TbCo4Au (F-43m)

TbCo4Au was derived from TbNi4Au (F-43m) by replacing Ni by Co.

Structure relaxed by PBEsol in the program VASP. Relaxed separately: the machine-learned potential PET-OMat-S.

Computing times, on virtual CPUs of a shared Intel Xeon server
Method | k-points | One run
PBEsol (VASP) | 9×9×9 | not given
PET-OMat-S | n/a | under 1 s on 1 CPU
PBEsol+DMFT (w2dynamics) | 16×16×16 | 7.3 min on 8 CPUs
One run is the wall time to compute the 6-atom cell from scratch, at fixed geometry with those k-points, plus any analysis of its bands, orbitals and charges, which differs between methods. DMFT's k-points and times are for primitive cells, which can have fewer atoms, and one run covers its bands and all the iterations of its loop.

PBEsol: Without U the 4f levels lie too near the Fermi level. The density of states is a broadened average over interpolated bands, and can be 20% or more from the value at the Fermi level itself. Bulk TbCo4Au was computed with parallel spins. At its relaxed geometry under PBEsol, one antiparallel start ends about 30 meV per magnetic atom higher, and no other order was tried.

Cubic, F-43m (No. 216), with a = 6.873 Å
Co 16e (0.124, 0.124, 0.624)
Tb 4a (0, 0, 0)
Au 4c (1/4, 1/4, 1/4)

Formation energy (eV/atom): PBEsol gives −0.152, PET-OMat-S gives −0.144
Spin moment per atom (μB): PBEsol gives 1.91
Volume per atom (Å³): PBEsol gives 13.53, PET-OMat-S gives 14.40
Bulk modulus (GPa): PET-OMat-S gives 136
Density of states at E_F (states/eV per atom): PBEsol gives 2.04

It has no band gap in PBEsol, and the states at the Fermi level are mainly Co d and Tb f. Dynamical mean-field theory (PBEsol+DMFT in w2dynamics; U = 7.3 eV and J = 0.88 eV on Co d; no 4f states) describes the paramagnet at 600 K. Such results depend on U and J. The paramagnet is a Fermi liquid. It has a mass enhancement of 2.5 and unscreened d moments of up to 0.8 μB.

At 0 K, PET-OMat-S finds no imaginary vibration in a supercell of 48 atoms.